Relaxed structures: Hg6PAs

Hydrostatic pressure was applied to Hg6PAs. The atoms and the lattice relaxed at each pressure.

Hg6PAs (P-6m2), at 0.5 GPa, relaxed in PBE+D3(BJ) (Quantum ESPRESSO):
{"group": "P-6m2", "cell": {"a": 5.977, "c": 5.698}, "sites": [["As", "1d", "1/3", "2/3", 0.5], ["Hg", "3j", 0.1678, 0.3355, 0], ["Hg", "3k", 0.3371, 0.1686, 0.5], ["P", "1e", "2/3", "1/3", 0]]}

Hg6PAs (P-6m2), at 1 GPa, relaxed in PBE+D3(BJ) (Quantum ESPRESSO):
{"group": "P-6m2", "cell": {"a": 5.968, "c": 5.661}, "sites": [["As", "1d", "1/3", "2/3", 0.5], ["Hg", "3j", 0.1678, 0.3356, 0], ["Hg", "3k", 0.3372, 0.1686, 0.5], ["P", "1e", "2/3", "1/3", 0]]}

Hg6PAs (P-6m2), at 2 GPa, relaxed in PBE+D3(BJ) (Quantum ESPRESSO):
{"group": "P-6m2", "cell": {"a": 5.952, "c": 5.597}, "sites": [["As", "1d", "1/3", "2/3", 0.5], ["Hg", "3j", 0.1678, 0.3355, 0], ["Hg", "3k", 0.3373, 0.1686, 0.5], ["P", "1e", "2/3", "1/3", 0]]}
